Computed properties of Co4PdPt3 (Cm)

Co4PdPt3 was derived from CoPt (Cmcm) by replacing 25% of the Pt by Pd in an ordered pattern.

Structure relaxed by PBEsol in the program VASP. Also run on that structure: r2SCAN (VASP). Relaxed separately: the machine-learned potential PET-OMat-S.

Computing times, on virtual CPUs of a shared Intel Xeon server
Method | k-points | One run
PBEsol (VASP) | 8×8×7 | not given
r2SCAN (VASP) | 8×8×7 | not given
PET-OMat-S | n/a | under 1 s on 1 CPU
PBEsol+DMFT (w2dynamics) | 8×8×8 | 13 min on 16 CPUs
One run is the wall time to compute the 8-atom cell from scratch, at fixed geometry with those k-points, plus any analysis of its bands, orbitals and charges, which differs between methods. DMFT's k-points and times are for primitive cells, which can have fewer atoms, and one run covers its bands and all the iterations of its loop.

The density of states is a broadened average over interpolated bands, and can be 20% or more from the value at the Fermi level itself. Bulk Co4PdPt3 was computed with parallel spins. At its relaxed geometry under PBEsol, one antiparallel start ends about 320 meV per magnetic atom higher, and no other order was tried.

Method | Spin moment per atom (μB) | Volume per atom (Å³) | Bulk modulus (GPa) | Density of states within 0.4 eV of E_F (states/eV per atom)
PBEsol | 1.13 | 12.88 | n/a | 1.03
PET-OMat-S | n/a | 13.44 | 189 | n/a
r2SCAN | 1.21 | n/a | n/a | 0.77

It has no band gap in PBEsol, and the states at the Fermi level are mainly Co d and Pt d. Dynamical mean-field theory (PBEsol+DMFT in w2dynamics; U = 7.3 eV and J = 0.88 eV on Co d; U = 5.1 eV and J = 0.7 eV on Pd d) describes the paramagnet at 600 K. Such results depend on U and J. The paramagnet is a metal whose quasiparticles are damped, so its mass enhancement is rough. It has a mass enhancement of 3.0 and unscreened d moments of up to 1.4 μB.

At 0 K, PET-OMat-S finds no imaginary vibration in a supercell of 64 atoms.

data_Co4PdPt3
_symmetry_space_group_name_H-M 'Cm'
_symmetry_Int_Tables_number 8
_cell_length_a 5.302
_cell_length_b 8.022
_cell_length_c 5.023
_cell_angle_alpha 90
_cell_angle_beta 105.31
_cell_angle_gamma 90
loop_
_atom_site_label
_atom_site_fract_x
_atom_site_fract_y
_atom_site_fract_z
Co1 0.6581 0 0.1273
Co2 0.1564 0 0.1306
Co3 0.0931 0.2498 0.872
Pd1 0.7892 0 0.6563
Pt1 0.2905 0 0.6623
Pt2 0.4598 0.2502 0.3397